Computed properties of In3Te2S (I4/mmm)

The starting structure is that of InTe (Fm-3m), with 1/3 of the Te replaced by S in one ordered arrangement.

How was it computed?
Our DFT code relaxed the cell in r2SCAN, with our DFT code's soft PAW datasets, plane waves to 500 eV, Gaussian smearing of 0.1 eV. A copy was also relaxed with PBEsol (our DFT code) and the machine-learned potential MACE-MPA-0.

Computing times, on virtual CPUs of a shared Intel Xeon (Granite Rapids) server
Method | k-points | One run
r2SCAN (our DFT code) | 9×9×9 | 3 min on 1 CPU
r2SCAN (VASP) | 9×9×9 | not given
PBEsol (our DFT code) | 9×9×9 | 97 s on 1 CPU
SCAN (VASP) | 9×9×9 | not given
MACE-MPA-0 | n/a | under 1 s on 1 CPU
One run is the wall time to compute the 6-atom cell from scratch, at fixed geometry with those k-points, plus any analysis of its bands, orbitals and charges, which differs between methods.

A machine-learned potential finds that this structure, once disturbed, distorts and gains at least 19 meV per atom. The formation energy's elemental references include the S8 molecule. The density of states is a broadened average over interpolated bands, and can be 20% or more from the value at the Fermi level itself.

Where are the atoms?
data_In3Te2S
_symmetry_space_group_name_H-M 'I4/mmm'
_symmetry_Int_Tables_number 139
_cell_length_a 4.315
_cell_length_b 4.315
_cell_length_c 17.971
_cell_angle_alpha 90
_cell_angle_beta 90
_cell_angle_gamma 90
loop_
_atom_site_label
_atom_site_fract_x
_atom_site_fract_y
_atom_site_fract_z
S1 0 0 0
In1 0 0 0.1513
In2 0 0 0.5
Te1 0 0 0.3324

What is known of its stability?
At 0 K, PBEsol finds a vibration that is very soft or unstable.

What does the calculation predict?
Formation energy (eV/atom): r2SCAN gives −0.414, PBEsol gives −0.313, MACE-MPA-0 gives −0.322
Volume per atom (Å³): r2SCAN gives 27.88, PBEsol gives 26.97, MACE-MPA-0 gives 29.03
Bulk modulus (GPa): MACE-MPA-0 gives 36
Density of states at E_F (states/eV per atom): r2SCAN gives 0.42, PBEsol gives 0.44
Highest phonon at Γ (cm⁻¹): PBEsol gives 198, MACE-MPA-0 gives 168

It has no band gap in r2SCAN, and the states at the Fermi level are mainly In s and Te p.